Relaxed structures: SnSi2O6

In SnSi2O6, every Sn atom was replaced by Ti, Zr or Hf. Each began in the structure of SnSi2O6, and the atoms and the lattice relaxed within its symmetry.

ZrSi2O6 (C222), unstable to distortion according to a learned potential, relaxed in PBEsol (GPAW):
{"group": "C222", "cell": {"a": 5.207, "b": 9.908, "c": 6.017}, "sites": [["O", "4h", 0, 0.2216, 0.5], ["O", "8l", 0.2042, 0.3828, 0.188], ["Si", "4k", 0.25, 0.25, 0.3439], ["Zr", "2b", 0, 0.5, 0]]}
